Relaxed structures: CsGdZnTe3

One point defect at a time was put into CsGdZnTe3: Te vacancy (6-fold site); Gd vacancy; Xe interstitial. The perfect cell has 36 atoms. Its lattice was held, and the atoms relaxed.

A neutral Te vacancy (6-fold site) in CsGdZnTe3 (Cmcm), 36-atom cell, spin-polarized, relaxed in PBEsol:
35
Lattice="6.5655 8.3791 0 -6.5655 8.3791 0 0 0 11.5813" pbc="T T T"
Gd -2.189 8.313 0.041
Gd 2.229 8.324 0.007
Gd -0.04 16.703 0.007
Te -4.393 10.351 0.718
Te 0.016 10.351 0.718
Te 4.377 10.413 0.718
Cs -2.189 12.619 2.655
Cs 0.02 4.253 2.863
Zn -4.38 8.965 2.941
Zn 0.003 8.965 2.941
Zn 4.377 9.021 2.931
Cs 2.168 12.632 2.863
Te -2.189 7.331 2.96
Te 2.225 7.365 3.004
Te -0.036 15.745 3.004
Te -4.337 10.455 5.118
Te -0.04 10.455 5.118
Te 4.377 10.498 5.119
Gd 0.017 0.141 5.882
Gd -2.189 8.353 5.852
Gd 2.172 8.52 5.882
Te -4.455 6.366 6.513
Te 0.078 6.366 6.513
Zn 4.377 7.629 8.046
Cs -2.189 4.115 8.687
Cs 2.203 4.116 8.684
Zn -4.405 7.795 8.736
Zn 0.028 7.795 8.736
Te -2.189 9.376 8.738
Cs -0.015 12.495 8.684
Te 0.043 1.062 8.756
Te 2.145 9.441 8.756
Te 4.377 6.405 10.608
Te -4.39 6.29 10.905
Te 0.013 6.29 10.905

A neutral Te vacancy (6-fold site) in CsGdZnTe3 (Cmcm), 36-atom cell, spin-polarized, relaxed in r2SCAN:
35
Lattice="6.6802 8.5342 0 -6.6802 8.5342 0 0 0 11.8078" pbc="T T T"
Gd -2.227 8.478 0.04
Te -4.471 10.521 0.75
Te 0.018 10.521 0.75
Te 4.453 10.576 0.749
Cs -2.227 12.883 2.694
Cs 0.017 4.358 2.928
Cs 2.21 12.892 2.928
Te -2.227 7.52 3.014
Zn -4.461 9.156 2.997
Zn 0.008 9.156 2.997
Zn 4.453 9.202 2.99
Te 2.264 7.55 3.057
Te -0.037 16.084 3.057
Te -4.414 10.618 5.209
Te -0.04 10.618 5.209
Te 4.453 10.65 5.213
Gd 0.024 0.142 5.999
Gd -2.227 8.501 5.963
Gd 2.202 8.676 5.999
Te -4.533 6.505 6.657
Te 0.08 6.505 6.657
Zn 4.453 7.719 8.181
Te 0.071 1.047 8.913
Cs -2.227 4.163 8.871
Cs 2.249 4.177 8.87
Zn -4.478 7.918 8.907
Zn 0.025 7.918 8.907
Te -2.227 9.5 8.902
Te 2.156 9.581 8.913
Cs -0.022 12.711 8.87
Te 4.453 6.545 10.827
Te -4.465 6.442 11.111
Te 0.011 6.442 11.111
Gd 2.27 8.486 11.794
Gd 6.637 8.486 11.794

A neutral Gd vacancy in CsGdZnTe3 (Cmcm), 36-atom cell, spin-polarized, relaxed in PBEsol:
{"group": "C2/m", "cell": {"a": 16.758, "b": 13.131, "c": 11.581, "beta": 90.0}, "sites": [["Cs", "4i", 0.2497, 0.5, 0.7574], ["Cs", "8j", 0.2423, 0.165, 0.7505], ["Gd", "2c", 0, 0, 0.5], ["Gd", "4g", 0, 0.3341, 0], ["Gd", "4h", 0, 0.3334, 0.5], ["Te", "4i", 0.0558, 0, 0.7531], ["Te", "4i", 0.1227, 0.5, 0.4407], ["Te", "4i", 0.1238, 0.5, 0.062], ["Te", "8j", 0.061, 0.3344, 0.7493], ["Te", "8j", 0.1192, 0.1706, 0.058], ["Te", "8j", 0.1227, 0.1682, 0.4405], ["Zn", "4i", 0.0362, 0.5, 0.2511], ["Zn", "8j", 0.0367, 0.1648, 0.2481]]}

A neutral Gd vacancy in CsGdZnTe3 (Cmcm), 36-atom cell, spin-polarized, relaxed in r2SCAN:
{"group": "C2/m", "cell": {"a": 17.068, "b": 13.36, "c": 11.808, "beta": 90.0}, "sites": [["Cs", "4i", 0.2482, 0.5, 0.756], ["Cs", "8j", 0.2442, 0.1673, 0.7501], ["Gd", "2c", 0, 0, 0.5], ["Gd", "4g", 0, 0.3351, 0], ["Gd", "4h", 0, 0.3333, 0.5], ["Te", "4i", 0.0613, 0, 0.7468], ["Te", "4i", 0.1206, 0.5, 0.4392], ["Te", "4i", 0.1218, 0.5, 0.0632], ["Te", "8j", 0.0592, 0.3343, 0.7499], ["Te", "8j", 0.1102, 0.1605, 0.0564], ["Te", "8j", 0.1198, 0.1676, 0.435], ["Zn", "4i", 0.0367, 0.5, 0.2515], ["Zn", "8j", 0.0328, 0.1604, 0.2482]]}

A neutral Xe interstitial in CsGdZnTe3 (Cmcm), 36-atom cell, spin-polarized, relaxed in PBEsol:
37
Lattice="6.5655 8.3791 0 -6.5655 8.3791 0 0 0 11.5813" pbc="T T T"
Gd -0.016 0.193 0.033
Gd -2.215 8.276 0.022
Gd 2.114 8.33 0.029
Te -4.275 10.493 0.69
Te 4.244 10.486 0.7
Te -0.049 10.096 1.068
Cs -0.029 4.228 2.856
Te 2.359 7.121 2.895
Te -2.387 7.166 2.926
Zn -0.007 8.281 2.921
Zn 4.317 9.047 2.897
Zn -4.341 9.088 2.913
Cs 2.091 12.614 2.89
Te 0.002 15.885 2.919
Cs -2.064 12.612 2.993
Te 0.095 10.126 4.702
Te 4.256 10.51 5.084
Te -4.297 10.588 5.073
Gd 0.002 0.249 5.8
Gd 2.209 8.286 5.791
Gd -2.106 8.489 5.771
Te -4.338 6.7 6.403
Te -0.027 6.304 6.479
Te 4.495 6.467 6.519
Xe 0.5 12.285 7.081
Cs -2.384 4.221 8.56
Cs 2.279 4.218 8.613
Te -0.034 1.224 8.723
Zn -0.013 7.725 8.689
Zn 4.418 7.873 8.717
Zn -4.42 7.968 8.673
Te -2.128 9.439 8.725
Te 2.151 9.358 8.717
Cs -0.254 12.248 10.241
Te -4.48 6.452 10.829
Te -0.038 6.242 10.866
Te 4.37 6.515 10.969

A neutral Xe interstitial in CsGdZnTe3 (Cmcm), 36-atom cell, spin-polarized, relaxed in r2SCAN:
37
Lattice="6.6802 8.5342 0 -6.6802 8.5342 0 0 0 11.8078" pbc="T T T"
Gd -0.018 0.19 0.027
Gd -2.254 8.431 0.017
Gd 2.16 8.488 0.029
Te -4.359 10.652 0.718
Te 4.33 10.651 0.738
Te -0.044 10.278 1.047
Cs -0.027 4.326 2.916
Te 2.373 7.313 2.954
Te -2.399 7.353 2.97
Zn -0.007 8.527 2.967
Zn 4.397 9.224 2.957
Zn -4.417 9.261 2.965
Cs 2.133 12.873 2.981
Te 0.002 16.212 2.966
Cs -2.109 12.872 3.06
Te 0.083 10.3 4.82
Te -4.381 10.742 5.151
Te 4.348 10.662 5.174
Gd 0.006 0.224 5.909
Gd 2.243 8.448 5.908
Gd -2.15 8.64 5.886
Te -0.024 6.453 6.626
Te -4.4 6.835 6.551
Te 4.553 6.605 6.656
Xe 0.518 12.52 7.234
Cs -2.415 4.263 8.74
Cs 2.31 4.263 8.777
Zn -4.485 8.081 8.844
Te -0.029 1.181 8.884
Zn -0.011 7.85 8.862
Zn 4.483 7.994 8.877
Te 2.188 9.487 8.89
Te -2.165 9.571 8.893
Cs -0.285 12.492 10.432
Te -4.552 6.59 11.031
Te -0.035 6.392 11.069
Te 4.441 6.662 11.159
